Computed properties of ZrTiSe3Te (Pm)

The starting structure is that of ZrTiSe4 (P2/m), with 1/4 of the Se replaced by Te in one ordered arrangement.

The geometry is from PBE+D3(BJ) (420 eV cutoff) under symmetry constraints. Values from r2SCAN+D3(BJ) follow a separate relaxation.

Computing times, on virtual CPUs of a shared Intel Xeon (Granite Rapids) server
Method | k-points | One run
PBE+D3(BJ) | 6×10×6 | 2.7 min on 2 CPUs
r2SCAN+D3(BJ) | 6×10×6 | 74 s on 4 CPUs
One run is the wall time to compute the 6-atom cell from scratch, at fixed geometry with those k-points, plus any analysis of its bands, orbitals and charges, which differs between methods.

The density of states is a broadened average over interpolated bands, and can be 20% or more from the value at the Fermi level itself.

The crystal is monoclinic (Pm). Its primitive cell in extended XYZ format, in Å:
6
Lattice="-0.0179 0 6.1478 0 -3.6236 0 6.3483 0 0.0055" pbc="T T T"
Ti 6.292 0 6.116
Se 0.969 -1.812 4.609
Se 5.348 -1.812 1.524
Se 4.304 0 4.484
Zr 3.2 -1.812 6.059
Te 2.036 0 1.818

Method | Formation energy (eV/atom) | Volume per atom (Å³) | Density of states at E_F (states/eV per atom)
PBE+D3(BJ) | −1.102 | 23.57 | 0.29
r2SCAN+D3(BJ) | n/a | 25.12 | 0.17

It has no band gap in PBE+D3(BJ), and the states at the Fermi level are mainly Ti d and Zr d.